Ge3SiC6 (R3m)

The starting structure is that of C (Fd-3m), with 1/10 of the C replaced by Si and 3/10 of the C replaced by Ge in one ordered arrangement.

r2SCAN+rVV10: meta-GGA DFT (VASP), gave the structure
BEEF-vdW: plane-wave DFT (VASP), relaxed for itself

Computing times, on virtual CPUs of a shared Intel Xeon server
Method | k-points | One run
r2SCAN+rVV10 (VASP) | 11×11×11 | 2.6 min on 8 CPUs
BEEF-vdW (VASP) | 11×11×11 | 2.4 min on 4 CPUs
TPSS (VASP) | 11×11×11 | 11 min on 1 CPU
HSE06 (VASP) | 10×10×10 | 7.6 h on 16 CPUs
One run is the wall time to compute the 10-atom cell from scratch, at fixed geometry with those k-points, plus any analysis of its bands, orbitals and charges, which differs between methods. HSE06 (VASP) takes its exact exchange from every second k-point along each axis.

A machine-learned potential finds that this structure, once disturbed, distorts and gains at least 21 meV per atom. The formation energy's elemental references include diamond-cubic C. BEEF-vdW is a GGA with nonlocal correlation for dispersion forces, fitted with surface chemistry in mind. The density of states is a broadened average over interpolated bands, and can be 20% or more from the value at the Fermi level itself.

The crystal is trigonal (R3m). Its primitive cell in POSCAR format:
Ge3SiC6
1.0
-2.8571 0 0
1.4286 -2.4743 0
1.4286 0.8248 15.2849
C Si Ge
6 1 3
Direct
0.1552 0.5776 0.7328
0.4671 0.2335 0.7006
0.6771 0.8386 0.5157
0.6122 0.8061 0.4184
0.9209 0.4604 0.3813
0.8568 0.4284 0.2852
0.2412 0.6206 0.8618
0.0396 0.0198 0.0595
0.3809 0.1905 0.5714
0.1489 0.0744 0.2233

Method | Formation energy (eV/atom) | Volume per atom (Å³) | Density of states at E_F (states/eV per atom)
r2SCAN+rVV10 | 0.811 | 10.81 | 0.13
BEEF-vdW | 0.811 | 11.15 | 0.14

It has no band gap in r2SCAN+rVV10, and the states at the Fermi level are mainly Ge p, C p and Si p. It has none in HSE06 either.

In r2SCAN+rVV10 it is unstable against its elements.